Relaxed structures: TaNbO5

In TaNbO5 at 12 GPa, every Nb atom was replaced by V or Sb. Each began in the structure of TaNbO5, and the atoms and the lattice relaxed at 12 GPa within its symmetry.

TaNbO5 (Pm), at 12 GPa, relaxed in LDA (GPAW) (doubtful):
{"group": "Pm", "cell": {"a": 3.646, "b": 3.556, "c": 6.444, "beta": 106.27}, "sites": [["Nb", "1a", 0.1494, 0, 0.7706], ["O", "1a", 0.2478, 0, 0.5002], ["O", "1a", 0.2908, 0, 0.108], ["O", "1a", 0.683, 0, 0.8908], ["O", "1b", 0.7665, 0.5, 0.2809], ["O", "1b", 0.9926, 0.5, 0.725], ["Ta", "1a", 0.8698, 0, 0.2245]]}

TaNbO5 (Pm), at 12 GPa, relaxed in RPBE (SIESTA):
{"group": "Pm", "cell": {"a": 3.752, "b": 3.673, "c": 6.626, "beta": 105.94}, "sites": [["Nb", "1a", 0.374, 0, 0.2267], ["O", "1a", 0.1814, 0, 0.8874], ["O", "1a", 0.7221, 0, 0.4983], ["O", "1a", 0.7897, 0, 0.1099], ["O", "1b", 0.2672, 0.5, 0.267], ["O", "1b", 0.513, 0.5, 0.7331], ["Ta", "1a", 0.6526, 0, 0.7776]]}

TaVO5 (Pm), at 12 GPa, relaxed in LDA (GPAW) (doubtful):
{"group": "Pm", "cell": {"a": 3.62, "b": 3.461, "c": 5.908, "beta": 90.55}, "sites": [["O", "1a", 0.0867, 0, 0.4881], ["O", "1a", 0.2429, 0, 0.0977], ["O", "1a", 0.7473, 0, 0.866], ["O", "1b", 0.2993, 0.5, 0.7706], ["O", "1b", 0.6519, 0.5, 0.3106], ["Ta", "1a", 0.7559, 0, 0.2088], ["V", "1a", 0.2159, 0, 0.7582]]}

TaVO5 (Pm), at 12 GPa, relaxed in RPBE (SIESTA):
{"group": "Pm", "cell": {"a": 3.727, "b": 3.548, "c": 6.122, "beta": 92.52}, "sites": [["O", "1a", 0.0834, 0, 0.4918], ["O", "1a", 0.2518, 0, 0.1026], ["O", "1a", 0.7423, 0, 0.8656], ["O", "1b", 0.2745, 0.5, 0.7789], ["O", "1b", 0.6754, 0.5, 0.2974], ["Ta", "1a", 0.7729, 0, 0.2028], ["V", "1a", 0.1999, 0, 0.761]]}

TaSbO5 (Pm), at 12 GPa, relaxed in LDA (GPAW) (doubtful):
{"group": "Pm", "cell": {"a": 3.684, "b": 3.636, "c": 6.228, "beta": 100.61}, "sites": [["O", "1a", 0.2091, 0, 0.4769], ["O", "1a", 0.2677, 0, 0.1034], ["O", "1a", 0.7018, 0, 0.8821], ["O", "1b", 0.0875, 0.5, 0.7604], ["O", "1b", 0.7289, 0.5, 0.2766], ["Sb", "1a", 0.1791, 0, 0.7767], ["Ta", "1a", 0.8259, 0, 0.224]]}

TaSbO5 (Pm), at 12 GPa, relaxed in RPBE (SIESTA):
{"group": "Pm", "cell": {"a": 3.815, "b": 3.664, "c": 6.572, "beta": 104.8}, "sites": [["O", "1a", 0.244, 0, 0.4872], ["O", "1a", 0.2848, 0, 0.1105], ["O", "1a", 0.6972, 0, 0.8957], ["O", "1b", 0.7594, 0.5, 0.2723], ["O", "1b", 0.9841, 0.5, 0.7312], ["Sb", "1a", 0.1665, 0, 0.7758], ["Ta", "1a", 0.864, 0, 0.2273]]}
